Relaxed structures: TaNbCo6

In TaNbCo6, a fraction x of the Nb atoms was replaced by W. Every composition used one cell of 16 atoms with 2 of these sites, and the atoms and the lattice relaxed.

TaWCo6 (P4/mmm), relaxed in PBEsol (VASP):
{"group": "P4/mmm", "cell": {"a": 5.046, "c": 3.566}, "sites": [["Co", "2f", 0, 0.5, 0], ["Co", "4k", 0.2458, 0.2458, 0.5], ["Ta", "1c", 0.5, 0.5, 0], ["W", "1a", 0, 0, 0]]}
